Crystal record: Na2Bi2S3O (Imm2)

Na2Bi2S3O was derived from NaBiS2 (I41/amd) by replacing 25% of the S by O in an ordered pattern.

We optimised the atoms and lattice with plane-wave r2SCAN in VASP, keeping the symmetry. We then ran the hybrid HSE06@PBE (GPAW) on the result. For comparison we relaxed it with PBE (VASP) and the machine-learned potential MACE-MPA-0.

Computing times, on virtual CPUs of a shared server
Method | k-points | One run
r2SCAN (VASP) | 6×6×6 | not given
PBE (VASP) | 6×6×6 | not given
mBJ (VASP) | 6×6×6 | not given
HSE06@PBE (GPAW) | 4×4×4 | 11 min on 6 CPUs
MACE-MPA-0 | n/a | under 1 s on 1 CPU
One run is the wall time to compute the 8-atom cell from scratch, at fixed geometry with those k-points, plus any analysis of its bands, orbitals and charges, which differs between methods.

A machine-learned potential finds that this structure, once disturbed, distorts and gains at least 59 meV per atom. Spin-orbit coupling is left out of the properties listed below, though the crystal holds Bi. The formation energy's elemental references include the S8 molecule.

Property | Method and value
Band gap (eV) | r2SCAN gives 0.28, HSE06@PBE gives 0.44, PBE gives 0.22
Formation energy (eV/atom) | r2SCAN gives −0.911, PBE gives −0.792, MACE-MPA-0 gives −0.840
Volume per atom (Å³) | r2SCAN gives 21.57, PBE gives 22.31, MACE-MPA-0 gives 21.96

The r2SCAN gap is so narrow that the bands may be crossed or inverted.

At 0 K, MACE-MPA-0 finds it unstable, with imaginary vibration at the zone centre (down to 257i cm⁻¹).

data_Na2Bi2S3O
_symmetry_space_group_name_H-M 'Imm2'
_symmetry_Int_Tables_number 44
_cell_length_a 5.472
_cell_length_b 5.575
_cell_length_c 11.312
_cell_angle_alpha 90
_cell_angle_beta 90
_cell_angle_gamma 90
loop_
_atom_site_label
_atom_site_fract_x
_atom_site_fract_y
_atom_site_fract_z
Na1 0 0 0.9984
Na2 0.5 0 0.2623
O1 0 0.5 0.0258
S1 0 0.5 0.4956
S2 0 0 0.2548
S3 0 0 0.7456
Bi1 0 0.5 0.2202
Bi2 0 0 0.4973